Mn4Ag3O8 (Pmmn)

The starting structure is that of Na3Co4O8 (Pmmn), with Co replaced by Mn, and Na replaced by Ag.

Method
VASP relaxed the atoms and the lattice in PBE+U, with PBE PAW potentials (O, Mn_pv, Ag), a 520 eV cutoff, Gaussian smearing of 0.05 eV, U = 3.9 eV on Mn d and 8×2×2 k-points along the computed cell's own vectors. r2SCAN was run once at that geometry, with no U, from the same starting spins. The spins are collinear and spin–orbit coupling is left out, so no moment has an orbital part. An atom's moment is the part within a sphere round it, so the atoms' moments needn't add up to the cell's. In a test, such moments on V to Ni lay typically 0.2 to 0.4 μB from measured ordered moments. In a test, a search of spin orders like the one below ended with antiparallel spins for three in four known antiferromagnets, and with parallel ones for seven in eight ferromagnets.

Computing times, on virtual CPUs of a shared Intel Xeon server
Method | k-points | Work | Runs | Total CPU time
PBE+U (VASP) | 8×2×2 | 1 cell of 30 atoms, relaxed | 7 | 11 h
r2SCAN (VASP) | 8×2×2 | 1 cell of 30 atoms, fixed geometry | 1 | 3.5 h
A total includes any relaxation, mostly from another method's geometry, and further runs for band edges, spin states, other properties or references, whose cells and meshes can differ.

The atoms moved far, or the cell changed much in shape, as it relaxed. So its bonds may not be those of the starting structure. In a metal, r2SCAN tends to overstate moments. The PBE+U formation energy is against the pure elements, each relaxed by the same method but with no U on Mn. It includes the fitted corrections of Wang et al. (2021) that the Materials Project uses: −0.687 eV for each O and −1.668 eV for each Mn. In a test on known compounds, such values lay typically 0.05 eV per atom from measured enthalpies, and over 0.18 in one case of ten. It doesn't show whether the crystal is stable against other compounds.

Structure
The crystal is orthorhombic (Pmmn). Its 30-atom cell in fractional coordinates:
a, b, c = 2.96, 12.527, 11.062 Å; α, β, γ = 90°, 90°, 90°
O 0 0.8228 0.2911
O 0 0.8349 0.8106
O 0 0.1772 0.2911
O 0 0.6677 0.4485
O 0 0.1651 0.8106
O 0 0.6697 0.9506
O 0 0.3323 0.4485
O 0 0.3303 0.9506
O 0.5 0.8323 0.5515
O 0.5 0.8303 0.0494
O 0.5 0.6651 0.1894
O 0.5 0.6772 0.7089
O 0.5 0.1697 0.0494
O 0.5 0.3349 0.1894
O 0.5 0.1677 0.5515
O 0.5 0.3228 0.7089
Mn 0 0.7508 0.1263
Mn 0 0.2492 0.1263
Mn 0 0.7498 0.6273
Mn 0 0.2502 0.6273
Mn 0.5 0.7502 0.3727
Mn 0.5 0.2498 0.3727
Mn 0.5 0.2508 0.8737
Mn 0.5 0.7492 0.8737
Ag 0 0.5 0.9448
Ag 0 0.5 0.4399
Ag 0 0 0.8122
Ag 0.5 0 0.0552
Ag 0.5 0.5 0.1878
Ag 0.5 0 0.5601

Spin moments in μB, in the same order of atoms:
PBE+U: −0.12 −0.06 −0.12 −0.04 −0.06 −0.10 −0.04 −0.10 −0.04 −0.10 −0.06 −0.12 −0.10 −0.06 −0.04 −0.12 3.74 3.74 3.90 3.90 3.90 3.90 3.74 3.74 −0.01 −0.01 −0.01 −0.01 −0.01 −0.01
r2SCAN: −0.04 0.01 −0.04 0.02 0.01 −0.04 0.02 −0.04 0.02 −0.04 0.01 −0.04 −0.04 0.01 0.02 −0.04 3.53 3.53 3.75 3.75 3.75 3.75 3.53 3.53 0.01 0.01 0.01 0.01 0.01 0.01

Results
Property | Method and value
Net spin moment of the 30-atom cell | PBE+U gives 30.00 μB, r2SCAN gives 30.00 μB
Formation energy | PBE+U gives −1.483 eV/atom
Volume | PBE+U gives 13.67 Å³ per atom

In PBE+U the state given has parallel spins, and no gap or one of under 0.1 eV. Its spins started with sizes of 5 μB on Mn. The crystal was first relaxed from a start with parallel spins, and two other patterns of signs were then tried at that geometry. The first state is the one given. The nearest other had antiparallel spins that cancel, and lay within 1 meV per atom of Mn of it, above or below. So small a difference leaves the true order open. The relaxation kept the symmetry of the atoms and their starting spins. Any distortions of under 0.02 Å were then averaged out.